Relaxed structures: Nb2CN

Films of Nb2CN with (110) faces were cut to different thicknesses. Each has the bulk's composition, and bare surfaces. Indices refer to the conventional cell of the ordered crystal (Pmmm). On the cubic axes of the simpler crystal in which C and N aren't told apart, (110) is of the type {100}. The in-plane lattice was held at the bulk's, and all atoms relaxed.

The (110) surface of Nb2CN (P4/mmm), 4.4 Å film, relaxed in PBEsol (VASP):
8
Lattice="4.4196 0 0 0 4.4094 0 0 0 15.2054" pbc="T T F"
N 2.21 0.01 6.446
C 0 2.215 6.388
Nb 0 0.01 6.612
Nb 2.21 2.215 6.641
Nb 2.21 0.01 8.564
Nb 0 2.215 8.594
C 0 0.01 8.817
N 2.21 2.215 8.759

The (110) surface of Nb2CN (P4/mmm), 6.6 Å film, relaxed in PBEsol (VASP):
12
Lattice="4.4196 0 0 0 4.4094 0 0 0 17.4108" pbc="T T F"
C 0 2.222 6.351
N 2.21 0.017 6.469
Nb 0 0.017 6.638
Nb 2.21 2.222 6.665
C 0 0.017 8.705
Nb 2.21 0.017 8.705
Nb 0 2.222 8.705
N 2.21 2.222 8.705
Nb 2.21 2.222 10.746
Nb 0 0.017 10.773
N 2.21 0.017 10.941
C 0 2.222 11.06

The (110) surface of Nb2CN (P4/mmm), 8.8 Å film, relaxed in PBEsol (VASP):
16
Lattice="4.4196 0 0 0 4.4094 0 0 0 19.6162" pbc="T T F"
N 2.21 0.024 6.404
C 0 2.229 6.375
Nb 0 0.024 6.599
Nb 2.21 2.23 6.637
Nb 2.21 0.02 8.606
C 0 0.024 8.677
Nb 0 2.229 8.727
N 2.21 2.225 8.738
Nb 0 0.024 10.889
N 2.21 0.027 10.878
C 0 2.228 10.939
Nb 2.21 2.232 11.01
Nb 2.21 0.022 12.979
Nb 0 2.228 13.017
C 0 0.023 13.242
N 2.21 2.228 13.212
